Crystal record: YSc2AlInN5 (Cm)

YSc2AlInN5 was built from YSc2In2N5 (Cm; itself made from ScN by substitution) by replacing 50% of the In by Al in an ordered pattern.

We optimised the atoms and lattice with plane-wave r2SCAN in our DFT code, keeping the symmetry. We then ran the hybrid HSE06 (our DFT code) on the result. For comparison we relaxed it with PBEsol (our DFT code).

Computing times, on virtual CPUs of a shared AMD EPYC server
Method | k-points | One run
r2SCAN (our DFT code) | 8×8×8 | 2.7 min on 1 CPU
PBEsol (our DFT code) | 8×8×8 | 1.8 min on 1 CPU
r2SCAN+D3(BJ) (our DFT code) | 8×8×8 | 1.8 min on 1 CPU
MVS (VASP) | 8×8×8 | not given
B3PW91 (VASP) | 4×4×4 | not given
HSE06 (our DFT code) | 4×4×4 | 77 s on 1 CPU
One run is the wall time to compute the 10-atom cell from scratch, at fixed geometry with those k-points, plus any analysis of its bands, orbitals and charges, which differs between methods.

The crystal is monoclinic (Cm). Its primitive cell in POSCAR format:
YSc2AlInN5
1.0
0.9333 -3.081 0
4.625 3.0829 -0.0254
0.9778 1.9781 6.8534
N Sc Y Al In
5 2 1 1 1
Direct
0.1993 0.115 0.2837
0.7941 0.8665 0.7216
0.3909 0.6993 0.0826
0.0048 0.4935 0.516
0.6083 0.3172 0.8994
0.9969 0.0035 0.9903
0.7929 0.4019 0.1839
0.6011 0.7967 0.4056
0.2079 0.6029 0.8129
0.4038 0.2036 0.604

Y has 6 N at 2.30 to 2.43 Å; Sc has 6 N at 2.14 to 2.48 Å; Al has 6 N at 2.06 to 2.28 Å.

Band gap (eV): r2SCAN gives 1.37, HSE06 gives 2.04, PBEsol gives 0.91
Formation energy (eV/atom): r2SCAN gives −1.414, PBEsol gives −1.311
Volume per atom (Å³): r2SCAN gives 11.75, PBEsol gives 11.58
Mean static permittivity: r2SCAN gives 80.7, PBEsol gives 71.4
Bulk modulus (GPa): PBEsol gives 189
Harmonic-mean electron mass (m_e): r2SCAN gives 0.440, PBEsol gives 0.412

In r2SCAN the gap is indirect; the valence edge is mainly N p; the conduction edge is mainly Sc d and Y d.

At 0 K, r2SCAN finds no imaginary vibration at the zone centre.